Relaxed structures: InGaAlVAs4

A uniaxial stress strained InGaAlVAs4 along [100]. Positive strain is tensile. Indices refer to the conventional cell of the ordered crystal (Pm). The atoms and the rest of the lattice relaxed, so that the only stress is the imposed one.

InGaAlVAs4 (Pm), spin-polarized, relaxed in r2SCAN (our DFT code):
{"group": "Pm", "cell": {"a": 7.029, "b": 4.102, "c": 7.134, "beta": 108.72}, "sites": [["Al", "1b", 0.6253, 0.5, 0.8749], ["As", "1a", 0.0196, 0, 0.5078], ["As", "1a", 0.4958, 0, 0.9854], ["As", "1b", 0.4889, 0.5, 0.5133], ["As", "1b", 0.9988, 0.5, 0.9982], ["Ga", "1a", 0.1239, 0, 0.8753], ["In", "1a", 0.6254, 0, 0.3726], ["V", "1b", 0.1223, 0.5, 0.3724]]}

InGaAlVAs4 (Pm), spin-polarized, relaxed in PBEsol (our DFT code):
{"group": "Pm", "cell": {"a": 6.954, "b": 4.079, "c": 7.104, "beta": 108.41}, "sites": [["Al", "1b", 0.6236, 0.5, 0.8729], ["As", "1a", 0.0291, 0, 0.5091], ["As", "1a", 0.4958, 0, 0.9859], ["As", "1b", 0.4826, 0.5, 0.5102], ["As", "1b", 0.9981, 0.5, 0.0009], ["Ga", "1a", 0.1235, 0, 0.8781], ["In", "1a", 0.6293, 0, 0.3728], ["V", "1b", 0.1181, 0.5, 0.3701]]}

InGaAlVAs4 (Pm), spin-polarized, relaxed in optB86b-vdW (VASP):
{"group": "Pm", "cell": {"a": 7.021, "b": 4.114, "c": 7.159, "beta": 108.46}, "sites": [["Al", "1b", 0.6241, 0.5, 0.8736], ["As", "1a", 0.0272, 0, 0.5077], ["As", "1a", 0.4959, 0, 0.9853], ["As", "1b", 0.484, 0.5, 0.5116], ["As", "1b", 0.9979, 0.5, 0.0011], ["Ga", "1a", 0.1233, 0, 0.8773], ["In", "1a", 0.6281, 0, 0.3726], ["V", "1b", 0.1195, 0.5, 0.3709]]}

InGaAlVAs4 (Pm), spin-polarized, relaxed in r2SCAN+D3(BJ) (our DFT code):
{"group": "Pm", "cell": {"a": 6.989, "b": 4.082, "c": 7.101, "beta": 108.68}, "sites": [["Al", "1b", 0.6254, 0.5, 0.875], ["As", "1a", 0.0201, 0, 0.5083], ["As", "1a", 0.4958, 0, 0.9853], ["As", "1b", 0.4887, 0.5, 0.5135], ["As", "1b", 0.9989, 0.5, 0.998], ["Ga", "1a", 0.1238, 0, 0.8754], ["In", "1a", 0.6255, 0, 0.3725], ["V", "1b", 0.1218, 0.5, 0.3719]]}

InGaAlVAs4 (Pm), spin-polarized, relaxed in r2SCAN0 (our DFT code):
{"group": "Pm", "cell": {"a": 7.019, "b": 4.088, "c": 7.117, "beta": 108.78}, "sites": [["Al", "1b", 0.6252, 0.5, 0.8751], ["As", "1a", 0.0168, 0, 0.509], ["As", "1a", 0.4955, 0, 0.9864], ["As", "1b", 0.4917, 0.5, 0.5138], ["As", "1b", 0.9983, 0.5, 0.9958], ["Ga", "1a", 0.1239, 0, 0.8746], ["In", "1a", 0.6253, 0, 0.373], ["V", "1b", 0.1233, 0.5, 0.3723]]}

InGaAlVAs4 (Pm), spin-polarized, relaxed in HSE06 (our DFT code):
{"group": "Pm", "cell": {"a": 7.046, "b": 4.111, "c": 7.148, "beta": 108.7}, "sites": [["Al", "1b", 0.6252, 0.5, 0.8752], ["As", "1a", 0.0181, 0, 0.5079], ["As", "1a", 0.4961, 0, 0.9864], ["As", "1b", 0.4903, 0.5, 0.5139], ["As", "1b", 0.9982, 0.5, 0.9968], ["Ga", "1a", 0.124, 0, 0.8746], ["In", "1a", 0.6254, 0, 0.3733], ["V", "1b", 0.1228, 0.5, 0.3719]]}

InGaAlVAs4 (Pm), +0.8% uniaxial strain along [100], spin-polarized, relaxed in r2SCAN (our DFT code):
{"group": "Pm", "cell": {"a": 7.084, "b": 4.093, "c": 7.136, "beta": 109.06}, "sites": [["Al", "1b", 0.6254, 0.5, 0.8752], ["As", "1a", 0.0187, 0, 0.5072], ["As", "1a", 0.4954, 0, 0.9855], ["As", "1b", 0.4885, 0.5, 0.5128], ["As", "1b", 0.9984, 0.5, 0.9978], ["Ga", "1a", 0.1245, 0, 0.8754], ["In", "1a", 0.6261, 0, 0.3735], ["V", "1b", 0.1229, 0.5, 0.3726]]}

InGaAlVAs4 (Pm), +0.8% uniaxial strain along [100], spin-polarized, relaxed in PBEsol (our DFT code):
{"group": "Pm", "cell": {"a": 7.009, "b": 4.068, "c": 7.104, "beta": 108.77}, "sites": [["Al", "1b", 0.6241, 0.5, 0.8737], ["As", "1a", 0.0272, 0, 0.5079], ["As", "1a", 0.4954, 0, 0.9862], ["As", "1b", 0.4824, 0.5, 0.5102], ["As", "1b", 0.998, 0.5, 0.0003], ["Ga", "1a", 0.1243, 0, 0.8777], ["In", "1a", 0.6295, 0, 0.3738], ["V", "1b", 0.1192, 0.5, 0.3701]]}

InGaAlVAs4 (Pm), +0.8% uniaxial strain along [100], spin-polarized, relaxed in r2SCAN+D3(BJ) (our DFT code):
{"group": "Pm", "cell": {"a": 7.045, "b": 4.072, "c": 7.102, "beta": 109.03}, "sites": [["Al", "1b", 0.6255, 0.5, 0.8753], ["As", "1a", 0.0192, 0, 0.5077], ["As", "1a", 0.4954, 0, 0.9854], ["As", "1b", 0.4883, 0.5, 0.5129], ["As", "1b", 0.9984, 0.5, 0.9976], ["Ga", "1a", 0.1244, 0, 0.8756], ["In", "1a", 0.6263, 0, 0.3734], ["V", "1b", 0.1225, 0.5, 0.3721]]}

InGaAlVAs4 (Pm), +0.8% uniaxial strain along [100], spin-polarized, relaxed in r2SCAN0 (our DFT code):
{"group": "Pm", "cell": {"a": 7.075, "b": 4.078, "c": 7.118, "beta": 109.13}, "sites": [["Al", "1b", 0.6253, 0.5, 0.8752], ["As", "1a", 0.0159, 0, 0.5084], ["As", "1a", 0.4951, 0, 0.9863], ["As", "1b", 0.4915, 0.5, 0.5132], ["As", "1b", 0.9979, 0.5, 0.9956], ["Ga", "1a", 0.1244, 0, 0.8748], ["In", "1a", 0.626, 0, 0.3736], ["V", "1b", 0.1239, 0.5, 0.3727]]}

InGaAlVAs4 (Pm), +0.8% uniaxial strain along [100], spin-polarized, relaxed in HSE06 (our DFT code):
{"group": "Pm", "cell": {"a": 7.103, "b": 4.101, "c": 7.149, "beta": 109.05}, "sites": [["Al", "1b", 0.6253, 0.5, 0.8753], ["As", "1a", 0.0171, 0, 0.5074], ["As", "1a", 0.4956, 0, 0.9863], ["As", "1b", 0.4901, 0.5, 0.5132], ["As", "1b", 0.9977, 0.5, 0.9965], ["Ga", "1a", 0.1244, 0, 0.8749], ["In", "1a", 0.6261, 0, 0.3739], ["V", "1b", 0.1235, 0.5, 0.3723]]}

InGaAlVAs4 (Pm), +1.6% uniaxial strain along [100], spin-polarized, relaxed in r2SCAN (our DFT code):
{"group": "Pm", "cell": {"a": 7.137, "b": 4.083, "c": 7.141, "beta": 109.4}, "sites": [["Al", "1b", 0.1246, 0.5, 0.3746], ["As", "1a", 0.0145, 0, 0.505], ["As", "1a", 0.4933, 0, 0.9821], ["As", "1b", 0.0026, 0.5, 0.0021], ["As", "1b", 0.4878, 0.5, 0.5118], ["Ga", "1a", 0.1244, 0, 0.875], ["In", "1a", 0.6257, 0, 0.3731], ["V", "1b", 0.6271, 0.5, 0.8764]]}

InGaAlVAs4 (Pm), +1.6% uniaxial strain along [100], spin-polarized, relaxed in PBEsol (our DFT code):
{"group": "Pm", "cell": {"a": 7.065, "b": 4.057, "c": 7.105, "beta": 109.13}, "sites": [["Al", "1b", 0.6245, 0.5, 0.8743], ["As", "1a", 0.0256, 0, 0.5069], ["As", "1a", 0.495, 0, 0.9864], ["As", "1b", 0.4821, 0.5, 0.51], ["As", "1b", 0.9978, 0.5, 0.9998], ["Ga", "1a", 0.125, 0, 0.8775], ["In", "1a", 0.63, 0, 0.3748], ["V", "1b", 0.1201, 0.5, 0.3702]]}

InGaAlVAs4 (Pm), +1.6% uniaxial strain along [100], spin-polarized, relaxed in r2SCAN+D3(BJ) (our DFT code):
{"group": "Pm", "cell": {"a": 7.101, "b": 4.063, "c": 7.103, "beta": 109.38}, "sites": [["Al", "1b", 0.6255, 0.5, 0.8755], ["As", "1a", 0.0182, 0, 0.5071], ["As", "1a", 0.495, 0, 0.9855], ["As", "1b", 0.488, 0.5, 0.5124], ["As", "1b", 0.9979, 0.5, 0.9972], ["Ga", "1a", 0.125, 0, 0.8758], ["In", "1a", 0.6271, 0, 0.3742], ["V", "1b", 0.1232, 0.5, 0.3724]]}

InGaAlVAs4 (Pm), +1.6% uniaxial strain along [100], spin-polarized, relaxed in r2SCAN0 (our DFT code):
{"group": "Pm", "cell": {"a": 7.119, "b": 4.069, "c": 7.131, "beta": 109.47}, "sites": [["Al", "1b", 0.1247, 0.5, 0.3746], ["As", "1a", 0.0138, 0, 0.5053], ["As", "1a", 0.492, 0, 0.985], ["As", "1b", 0.0046, 0.5, 0.0025], ["As", "1b", 0.4874, 0.5, 0.5088], ["Ga", "1a", 0.1248, 0, 0.8751], ["In", "1a", 0.6257, 0, 0.3733], ["V", "1b", 0.6269, 0.5, 0.8754]]}

InGaAlVAs4 (Pm), +1.6% uniaxial strain along [100], spin-polarized, relaxed in HSE06 (our DFT code):
{"group": "Pm", "cell": {"a": 7.15, "b": 4.092, "c": 7.16, "beta": 109.39}, "sites": [["Al", "1b", 0.1246, 0.5, 0.3746], ["As", "1a", 0.0138, 0, 0.5048], ["As", "1a", 0.4931, 0, 0.9838], ["As", "1b", 0.0037, 0.5, 0.0027], ["As", "1b", 0.4874, 0.5, 0.5101], ["Ga", "1a", 0.1248, 0, 0.8751], ["In", "1a", 0.6254, 0, 0.3732], ["V", "1b", 0.6272, 0.5, 0.8758]]}

InGaAlVAs4 (Pm), +2.4% uniaxial strain along [100], spin-polarized, relaxed in r2SCAN (our DFT code):
{"group": "Pm", "cell": {"a": 7.136, "b": 4.075, "c": 7.197, "beta": 109.73}, "sites": [["Al", "1b", 0.1243, 0.5, 0.3744], ["As", "1a", 0.0145, 0, 0.5053], ["As", "1a", 0.4941, 0, 0.9831], ["As", "1b", 0.0029, 0.5, 0.0023], ["As", "1b", 0.4882, 0.5, 0.5121], ["Ga", "1a", 0.1243, 0, 0.8745], ["In", "1a", 0.6248, 0, 0.3726], ["V", "1b", 0.6268, 0.5, 0.8757]]}

InGaAlVAs4 (Pm), +2.4% uniaxial strain along [100], spin-polarized, relaxed in PBEsol (our DFT code):
{"group": "Pm", "cell": {"a": 7.104, "b": 4.048, "c": 7.121, "beta": 109.46}, "sites": [["Al", "1b", 0.125, 0.5, 0.3752], ["As", "1a", 0.0135, 0, 0.5054], ["As", "1a", 0.4943, 0, 0.976], ["As", "1b", 0.0006, 0.5, 0.0025], ["As", "1b", 0.4901, 0.5, 0.5181], ["Ga", "1a", 0.1227, 0, 0.8745], ["In", "1a", 0.6242, 0, 0.3697], ["V", "1b", 0.6295, 0.5, 0.8788]]}

InGaAlVAs4 (Pm), +2.4% uniaxial strain along [100], spin-polarized, relaxed in optB86b-vdW (VASP):
{"group": "Pm", "cell": {"a": 7.16, "b": 4.084, "c": 7.189, "beta": 109.52}, "sites": [["Al", "1b", 0.1248, 0.5, 0.3753], ["As", "1a", 0.014, 0, 0.5052], ["As", "1a", 0.4952, 0, 0.9768], ["As", "1b", 0.0005, 0.5, 0.0032], ["As", "1b", 0.4893, 0.5, 0.5168], ["Ga", "1a", 0.123, 0, 0.8748], ["In", "1a", 0.6242, 0, 0.3701], ["V", "1b", 0.6289, 0.5, 0.8777]]}

InGaAlVAs4 (Pm), +2.4% uniaxial strain along [100], spin-polarized, relaxed in r2SCAN+D3(BJ) (our DFT code):
{"group": "Pm", "cell": {"a": 7.104, "b": 4.054, "c": 7.157, "beta": 109.72}, "sites": [["Al", "1b", 0.1243, 0.5, 0.3744], ["As", "1a", 0.0145, 0, 0.5054], ["As", "1a", 0.4935, 0, 0.9827], ["As", "1b", 0.0032, 0.5, 0.0025], ["As", "1b", 0.4882, 0.5, 0.5122], ["Ga", "1a", 0.1239, 0, 0.8745], ["In", "1a", 0.6249, 0, 0.3722], ["V", "1b", 0.6273, 0.5, 0.8761]]}

InGaAlVAs4 (Pm), +2.4% uniaxial strain along [100], spin-polarized, relaxed in r2SCAN0 (our DFT code):
{"group": "Pm", "cell": {"a": 7.12, "b": 4.06, "c": 7.187, "beta": 109.81}, "sites": [["Al", "1b", 0.1246, 0.5, 0.3746], ["As", "1a", 0.014, 0, 0.5058], ["As", "1a", 0.4926, 0, 0.9858], ["As", "1b", 0.0048, 0.5, 0.0029], ["As", "1b", 0.4881, 0.5, 0.509], ["Ga", "1a", 0.1245, 0, 0.8747], ["In", "1a", 0.625, 0, 0.3725], ["V", "1b", 0.6264, 0.5, 0.8747]]}

InGaAlVAs4 (Pm), +2.4% uniaxial strain along [100], spin-polarized, relaxed in HSE06 (our DFT code):
{"group": "Pm", "cell": {"a": 7.15, "b": 4.083, "c": 7.216, "beta": 109.71}, "sites": [["Al", "1b", 0.1243, 0.5, 0.3744], ["As", "1a", 0.014, 0, 0.5052], ["As", "1a", 0.4937, 0, 0.9848], ["As", "1b", 0.0039, 0.5, 0.003], ["As", "1b", 0.4879, 0.5, 0.5103], ["Ga", "1a", 0.1246, 0, 0.8746], ["In", "1a", 0.6248, 0, 0.3726], ["V", "1b", 0.6268, 0.5, 0.8751]]}

InGaAlVAs4 (Pm), +2.4% uniaxial strain along [100], other dimensions held, spin-polarized, relaxed in r2SCAN (our DFT code):
{"group": "Pm", "cell": {"a": 7.152, "b": 4.103, "c": 7.197, "beta": 109.13}, "sites": [["Al", "1b", 0.1248, 0.5, 0.3746], ["As", "1a", 0.0145, 0, 0.5053], ["As", "1a", 0.4941, 0, 0.9829], ["As", "1b", 0.0023, 0.5, 0.0026], ["As", "1b", 0.4879, 0.5, 0.5118], ["Ga", "1a", 0.1245, 0, 0.8748], ["In", "1a", 0.6254, 0, 0.3727], ["V", "1b", 0.6266, 0.5, 0.8753]]}

InGaAlVAs4 (Pm), +2.4% uniaxial strain along [100], other dimensions held, spin-polarized, relaxed in PBEsol (our DFT code):
{"group": "Pm", "cell": {"a": 7.121, "b": 4.079, "c": 7.121, "beta": 108.82}, "sites": [["Al", "1b", 0.6248, 0.5, 0.8746], ["As", "1a", 0.024, 0, 0.5054], ["As", "1a", 0.4946, 0, 0.9862], ["As", "1b", 0.4824, 0.5, 0.5103], ["As", "1b", 0.9975, 0.5, 0.0004], ["Ga", "1a", 0.1253, 0, 0.8772], ["In", "1a", 0.6296, 0, 0.3748], ["V", "1b", 0.1218, 0.5, 0.3711]]}

InGaAlVAs4 (Pm), +2.4% uniaxial strain along [100], other dimensions held, spin-polarized, relaxed in r2SCAN+D3(BJ) (our DFT code):
{"group": "Pm", "cell": {"a": 7.119, "b": 4.082, "c": 7.157, "beta": 109.09}, "sites": [["Al", "1b", 0.1248, 0.5, 0.3746], ["As", "1a", 0.0146, 0, 0.5055], ["As", "1a", 0.4936, 0, 0.9824], ["As", "1b", 0.0026, 0.5, 0.0029], ["As", "1b", 0.4879, 0.5, 0.5119], ["Ga", "1a", 0.1241, 0, 0.8748], ["In", "1a", 0.6255, 0, 0.3723], ["V", "1b", 0.627, 0.5, 0.8756]]}

InGaAlVAs4 (Pm), +2.4% uniaxial strain along [100], other dimensions held, spin-polarized, relaxed in r2SCAN0 (our DFT code):
{"group": "Pm", "cell": {"a": 7.134, "b": 4.088, "c": 7.187, "beta": 109.2}, "sites": [["Al", "1b", 0.125, 0.5, 0.3748], ["As", "1a", 0.0139, 0, 0.5057], ["As", "1a", 0.4926, 0, 0.9855], ["As", "1b", 0.0044, 0.5, 0.0032], ["As", "1b", 0.4877, 0.5, 0.5087], ["Ga", "1a", 0.1247, 0, 0.875], ["In", "1a", 0.6254, 0, 0.3727], ["V", "1b", 0.6263, 0.5, 0.8744]]}

InGaAlVAs4 (Pm), +2.4% uniaxial strain along [100], other dimensions held, spin-polarized, relaxed in HSE06 (our DFT code):
{"group": "Pm", "cell": {"a": 7.166, "b": 4.111, "c": 7.216, "beta": 109.12}, "sites": [["Al", "1b", 0.1247, 0.5, 0.3745], ["As", "1a", 0.0139, 0, 0.5052], ["As", "1a", 0.4938, 0, 0.9846], ["As", "1b", 0.0035, 0.5, 0.0033], ["As", "1b", 0.4874, 0.5, 0.51], ["Ga", "1a", 0.1249, 0, 0.8749], ["In", "1a", 0.6252, 0, 0.3728], ["V", "1b", 0.6267, 0.5, 0.8747]]}
